Relaxed structures: Ag5Se2S

Films of Ag5Se2S with (100) faces were cut to different thicknesses. Each has the bulk's composition, and bare surfaces. Indices refer to the conventional cell of the ordered crystal (Imm2). The in-plane lattice was held at the bulk's, and all atoms relaxed.

The (100) surface of Ag5Se2S (Imm2), 4.4 Å film, relaxed in PBEsol:
16
Lattice="12.3947 0 0 0 6.1046 0 0 0 15.1889" pbc="T T F"
Se 3.663 4.809 6.027
Se 8.732 4.809 6.027
S 0 4.808 6.303
Ag 6.197 4.811 6.321
Ag 1.669 0.113 7.417
Ag 10.726 0.113 7.417
Ag 1.671 3.4 7.417
Ag 10.724 3.4 7.417
Ag 4.526 0.348 7.772
Ag 7.868 0.348 7.772
Ag 4.528 3.166 7.772
Ag 7.866 3.166 7.772
Ag 0 1.758 8.868
S 6.197 1.756 8.886
Se 2.535 1.757 9.162
Se 9.86 1.757 9.162

The (100) surface of Ag5Se2S (Imm2), 6.6 Å film, relaxed in PBEsol:
24
Lattice="12.3947 0 0 0 6.1046 0 0 0 17.3778" pbc="T T F"
Se 4.126 5.116 6.155
Se 8.269 5.116 6.155
S 0 5.285 6.275
Ag 2.037 3.884 6.889
Ag 10.358 3.884 6.889
Ag 2.295 0.543 7.093
Ag 10.1 0.543 7.093
Ag 6.197 3.856 7.203
S 6.197 1.782 8.689
Se 1.325 2.236 8.689
Se 11.07 2.236 8.689
Ag 3.928 2.718 8.689
Ag 8.466 2.718 8.689
Ag 0 5.35 8.689
Ag 4.491 5.702 8.689
Ag 7.903 5.702 8.689
Ag 6.197 3.856 10.174
Ag 2.295 0.543 10.284
Ag 10.1 0.543 10.284
Ag 2.037 3.884 10.489
Ag 10.358 3.884 10.489
S 0 5.285 11.102
Se 4.126 5.116 11.223
Se 8.269 5.116 11.223

The (100) surface of Ag5Se2S (Imm2), 8.8 Å film, relaxed in PBEsol:
32
Lattice="12.3947 0 0 0 6.1046 0 0 0 19.5667" pbc="T T F"
Se 3.768 4.811 6.014
Se 8.627 4.811 6.014
S 0 5.44 6.241
Ag 6.197 4.238 6.557
Ag 2.186 0.474 7.089
Ag 10.209 0.474 7.089
Ag 1.39 3.82 7.419
Ag 11.005 3.82 7.419
Ag 4.09 2.965 7.794
Ag 8.305 2.965 7.794
Ag 4.754 0.117 7.989
Ag 7.641 0.117 7.989
S 6.197 1.985 8.694
Ag 0 0.185 8.751
Se 1.995 2.048 9.099
Se 10.4 2.048 9.099
Se 4.202 5.1 10.468
Se 8.193 5.1 10.468
Ag 6.197 3.237 10.816
S 0 5.038 10.873
Ag 1.443 3.169 11.577
Ag 10.951 3.169 11.577
Ag 2.107 6.017 11.773
Ag 10.287 6.017 11.773
Ag 4.808 0.768 12.147
Ag 7.587 0.768 12.147
Ag 4.011 3.527 12.477
Ag 8.383 3.527 12.477
Ag 0 1.185 13.01
S 6.197 2.388 13.325
Se 2.43 1.759 13.553
Se 9.965 1.759 13.553

The (100) surface of Ag5Se2S (Imm2), 10.9 Å film, relaxed in PBEsol:
40
Lattice="12.3947 0 0 0 6.1046 0 0 0 21.7556" pbc="T T F"
Se 3.795 4.85 6.127
Se 8.6 4.85 6.127
S 0 5.616 6.284
Ag 6.197 4.274 6.723
Ag 2.363 0.577 7.197
Ag 10.032 0.577 7.197
Ag 1.443 3.899 7.288
Ag 10.952 3.899 7.288
Ag 4.039 2.931 7.935
Ag 8.355 2.931 7.935
S 6.197 1.824 8.525
Ag 4.679 5.85 8.526
Ag 7.716 5.85 8.526
Ag 0 0.018 8.687
Se 1.786 2.124 9.132
Se 10.608 2.124 9.132
Ag 3.418 0.874 10.878
Ag 8.976 0.874 10.878
Ag 6.197 2.093 10.878
Ag 2.151 4.275 10.878
Ag 10.243 4.275 10.878
Se 4.608 4.652 10.878
Se 7.786 4.652 10.878
S 0 5.235 10.878
Se 1.786 2.124 12.624
Se 10.608 2.124 12.624
Ag 0 0.018 13.069
S 6.197 1.824 13.23
Ag 4.679 5.85 13.229
Ag 7.716 5.85 13.229
Ag 4.039 2.931 13.821
Ag 8.355 2.931 13.821
Ag 1.443 3.899 14.467
Ag 10.952 3.899 14.467
Ag 2.363 0.577 14.559
Ag 10.032 0.577 14.559
Ag 6.197 4.274 15.032
S 0 5.616 15.471
Se 3.795 4.85 15.629
Se 8.6 4.85 15.629
